In5GaAl2P8 (Fmm2)

This crystal was modelled from In3AlP4 (P-4m2; itself made from InP by substitution) by rearranging the Al and In atoms into a pattern of space group I-42m, then replacing 16.7% of the In by Ga in an ordered pattern.

The geometry is from PBEsol (Quantum ESPRESSO, 50 Ry cutoff) under symmetry constraints. Single-point runs followed with the hybrid HSE06@PBE (GPAW). Values from the machine-learned potential SevenNet-l3i5 follow a separate relaxation.

Computing times, on virtual CPUs of a shared server
Method | k-points | One run
PBEsol (Quantum ESPRESSO) | 4×4×4 | 4.3 min on 8 CPUs
HSE06@PBE (GPAW) | 2×2×2 | not given
SevenNet-l3i5 | n/a | 1.5 s on 1 CPU
One run is the wall time to compute the 16-atom cell from scratch, at fixed geometry with those k-points, plus any analysis of its bands, orbitals and charges, which differs between methods.

The formation energy's elemental references include orthorhombic P.

data_In5GaAl2P8
_symmetry_space_group_name_H-M 'Fmm2'
_symmetry_Int_Tables_number 42
_cell_length_a 8.073
_cell_length_b 8.074
_cell_length_c 22.882
_cell_angle_alpha 90
_cell_angle_beta 90
_cell_angle_gamma 90
loop_
_atom_site_label
_atom_site_fract_x
_atom_site_fract_y
_atom_site_fract_z
Al1 0 0 0.249
Ga1 0 0 0.751
P1 0.2525 0 0.1939
P2 0 0.2478 0.3061
P3 0.2621 0 0.4391
P4 0 0.2376 0.0609
Al2 0 0 0.9999
In1 0 0 0.5001
In2 0.25 0.25 0.1272
In3 0.25 0.25 0.3728

Property | Method and value
Band gap (eV) | PBEsol gives 1.22, HSE06@PBE gives 2.08
Formation energy (eV/atom) | PBEsol gives −0.314, SevenNet-l3i5 gives −0.356
Volume per atom (Å³) | PBEsol gives 23.30, SevenNet-l3i5 gives 24.30
Bulk modulus (GPa) | SevenNet-l3i5 gives 64

In PBEsol the gap is direct in this ordered cell; the valence edge is mainly P p; the conduction edge is mainly P s and In s. The tight-binding model GFN1-xTB has no result, as it failed a test of convergence.

At 0 K, SevenNet-l3i5 finds no imaginary vibration in a supercell of 64 atoms. Its PBEsol energy of mixing from In3AlP4 and Ga3AlP4 in the I-42m structure is +9 meV/atom.